Relaxed structures: GeSi5

Hydrostatic pressure was applied to GeSi5. The atoms and the lattice relaxed at each pressure.

GeSi5 (P3m1), relaxed in r2SCAN (VASP):
{"group": "P3m1", "cell": {"a": 3.872, "c": 9.475}, "sites": [["Ge", "1a", 0, 0, 0.4999], ["Si", "1a", 0, 0, 0.7534], ["Si", "1b", "1/3", "2/3", 0.1653], ["Si", "1b", "1/3", "2/3", 0.4132], ["Si", "1c", "2/3", "1/3", 0.0835], ["Si", "1c", "2/3", "1/3", 0.8347]]}

GeSi5 (P3m1), relaxed in HSE06 (VASP):
{"group": "P3m1", "cell": {"a": 3.868, "c": 9.474}, "sites": [["Ge", "1a", 0, 0, 0.4999], ["Si", "1a", 0, 0, 0.7535], ["Si", "1b", "1/3", "2/3", 0.1652], ["Si", "1b", "1/3", "2/3", 0.413], ["Si", "1c", "2/3", "1/3", 0.0835], ["Si", "1c", "2/3", "1/3", 0.8349]]}

GeSi5 (P3m1), at 0.5 GPa, relaxed in r2SCAN (VASP):
{"group": "P3m1", "cell": {"a": 3.865, "c": 9.458}, "sites": [["Ge", "1a", 0, 0, 0.4999], ["Si", "1a", 0, 0, 0.7534], ["Si", "1b", "1/3", "2/3", 0.1653], ["Si", "1b", "1/3", "2/3", 0.4132], ["Si", "1c", "2/3", "1/3", 0.0835], ["Si", "1c", "2/3", "1/3", 0.8347]]}

GeSi5 (P3m1), at 0.5 GPa, relaxed in PBEsol (VASP):
{"group": "P3m1", "cell": {"a": 3.862, "c": 9.448}, "sites": [["Ge", "1a", 0, 0, 0.4999], ["Si", "1a", 0, 0, 0.7534], ["Si", "1b", "1/3", "2/3", 0.1652], ["Si", "1b", "1/3", "2/3", 0.4132], ["Si", "1c", "2/3", "1/3", 0.0836], ["Si", "1c", "2/3", "1/3", 0.8347]]}

GeSi5 (P3m1), at 0.5 GPa, relaxed in HSE06 (VASP):
{"group": "P3m1", "cell": {"a": 3.861, "c": 9.457}, "sites": [["Ge", "1a", 0, 0, 0.4999], ["Si", "1a", 0, 0, 0.7535], ["Si", "1b", "1/3", "2/3", 0.1652], ["Si", "1b", "1/3", "2/3", 0.413], ["Si", "1c", "2/3", "1/3", 0.0835], ["Si", "1c", "2/3", "1/3", 0.8349]]}

GeSi5 (P3m1), at 1 GPa, relaxed in r2SCAN (VASP):
{"group": "P3m1", "cell": {"a": 3.858, "c": 9.442}, "sites": [["Ge", "1a", 0, 0, 0.4999], ["Si", "1a", 0, 0, 0.7534], ["Si", "1b", "1/3", "2/3", 0.1652], ["Si", "1b", "1/3", "2/3", 0.4132], ["Si", "1c", "2/3", "1/3", 0.0835], ["Si", "1c", "2/3", "1/3", 0.8347]]}

GeSi5 (P3m1), at 1 GPa, relaxed in HSE06 (VASP):
{"group": "P3m1", "cell": {"a": 3.854, "c": 9.441}, "sites": [["Ge", "1a", 0, 0, 0.4999], ["Si", "1a", 0, 0, 0.7535], ["Si", "1b", "1/3", "2/3", 0.1652], ["Si", "1b", "1/3", "2/3", 0.413], ["Si", "1c", "2/3", "1/3", 0.0835], ["Si", "1c", "2/3", "1/3", 0.8348]]}

GeSi5 (P3m1), at 1.5 GPa, relaxed in r2SCAN (VASP):
{"group": "P3m1", "cell": {"a": 3.852, "c": 9.426}, "sites": [["Ge", "1a", 0, 0, 0.4999], ["Si", "1a", 0, 0, 0.7534], ["Si", "1b", "1/3", "2/3", 0.1652], ["Si", "1b", "1/3", "2/3", 0.4132], ["Si", "1c", "2/3", "1/3", 0.0835], ["Si", "1c", "2/3", "1/3", 0.8347]]}

GeSi5 (P3m1), at 1.5 GPa, relaxed in PBEsol (VASP):
{"group": "P3m1", "cell": {"a": 3.848, "c": 9.414}, "sites": [["Ge", "1a", 0, 0, 0.5], ["Si", "1a", 0, 0, 0.7534], ["Si", "1b", "1/3", "2/3", 0.1651], ["Si", "1b", "1/3", "2/3", 0.4133], ["Si", "1c", "2/3", "1/3", 0.0836], ["Si", "1c", "2/3", "1/3", 0.8347]]}

GeSi5 (P3m1), at 1.5 GPa, relaxed in HSE06 (VASP):
{"group": "P3m1", "cell": {"a": 3.848, "c": 9.425}, "sites": [["Ge", "1a", 0, 0, 0.4999], ["Si", "1a", 0, 0, 0.7535], ["Si", "1b", "1/3", "2/3", 0.1651], ["Si", "1b", "1/3", "2/3", 0.413], ["Si", "1c", "2/3", "1/3", 0.0835], ["Si", "1c", "2/3", "1/3", 0.8348]]}
